Relaxed structures: NiHgAl4

Biaxial strain was applied to NiHgAl4 in the (0001) plane. Positive strain is tensile. Indices refer to the conventional cell of the ordered crystal (R-3m). The atoms and the rest of the lattice relaxed, so that the only stress is the imposed one.

NiHgAl4 (R-3m), -1% biaxial strain in the (0001) plane, relaxed in PBEsol (GPAW):
{"group": "R-3m", "cell": {"a": 4.096, "c": 21.33}, "sites": [["Al", "6c", 0, 0, 0.1093], ["Al", "6c", 0, 0, 0.3659], ["Hg", "3b", 0, 0, 0.5], ["Ni", "3a", 0, 0, 0]]}

NiHgAl4 (R-3m), -2% biaxial strain in the (0001) plane, relaxed in PBEsol (GPAW):
{"group": "R-3m", "cell": {"a": 4.054, "c": 21.567}, "sites": [["Al", "6c", 0, 0, 0.1083], ["Al", "6c", 0, 0, 0.3665], ["Hg", "3b", 0, 0, 0.5], ["Ni", "3a", 0, 0, 0]]}

NiHgAl4 (R-3m), -3% biaxial strain in the (0001) plane, relaxed in PBEsol (GPAW):
{"group": "R-3m", "cell": {"a": 4.013, "c": 21.804}, "sites": [["Al", "6c", 0, 0, 0.1074], ["Al", "6c", 0, 0, 0.3669], ["Hg", "3b", 0, 0, 0.5], ["Ni", "3a", 0, 0, 0]]}

NiHgAl4 (R-3m), -3% biaxial strain in the (0001) plane, other dimensions held, relaxed in PBEsol (GPAW):
{"group": "R-3m", "cell": {"a": 4.013, "c": 21.108}, "sites": [["Al", "6c", 0, 0, 0.1093], ["Al", "6c", 0, 0, 0.3669], ["Hg", "3b", 0, 0, 0.5], ["Ni", "3a", 0, 0, 0]]}
